Trigonal Mg3Al2S6 from first principles

This crystal was derived from Zn3Al2S6 (R3) by replacing Zn by Mg.

Method
The geometry is from r2SCAN (VASP, 500 eV cutoff) under symmetry constraints. Single-point runs followed with the hybrid HSE06@PBE (GPAW). Values from PBEsol (VASP) follow a separate relaxation.

Computing times, on virtual CPUs of a shared server
Method | k-points | One run
r2SCAN (VASP) | 6×6×6 | not given
r2SCAN (GPAW) | 6×6×6 | 6.4 min on 8 CPUs
PBEsol (VASP) | 6×6×6 | not given
LAK (VASP) | 6×6×6 | not given
HSE06@PBE (GPAW) | 3×3×3 | 3.4 min on 2 CPUs
One run is the wall time to compute the 11-atom cell from scratch, at fixed geometry with those k-points, plus any analysis of its bands, orbitals and charges, which differs between methods.

The formation energy's elemental references include the S8 molecule. In r2SCAN, the valence edge lies off the points of symmetry and was only roughly located, which at times puts the hole mass 10% or more off.

Structure
The crystal is trigonal (R3). Its primitive cell in fractional coordinates:
a, b, c = 7.364, 7.364, 7.364 Å; α, β, γ = 55.4°, 55.4°, 55.4°
Al 0.0042 0.0042 0.0042
Al 0.6675 0.6675 0.6675
S 0.9176 0.2941 0.6765
S 0.6765 0.9176 0.2941
S 0.2941 0.6765 0.9176
S 0.7888 0.7888 0.7888
S 0.4478 0.4478 0.4478
S 0.1265 0.1265 0.1265
Mg 0.8094 0.1815 0.5026
Mg 0.5026 0.8094 0.1815
Mg 0.1815 0.5026 0.8094

Mg has 4 S at 2.34 to 2.48 Å; Al has 4 S at 2.26 to 2.28 Å.

Properties
Property | Method and value
Band gap (eV) | r2SCAN gives 3.65, HSE06@PBE gives 4.09, PBEsol gives 2.93
Formation energy (eV/atom) | r2SCAN gives −1.463, PBEsol gives −1.238
Volume per atom (Å³) | r2SCAN gives 22.93, PBEsol gives 22.70
Harmonic-mean electron mass (m_e) | r2SCAN gives 0.327, PBEsol gives 0.297
Harmonic-mean hole mass (m_e) | r2SCAN gives 2.12, PBEsol gives 1.89

In r2SCAN the gap is nearly direct; the valence edge is mainly S p; the conduction edge is mainly S s and Al s.

Stability
At 0 K, the machine-learned potential SevenNet-l3i5 finds no imaginary vibration at the zone centre.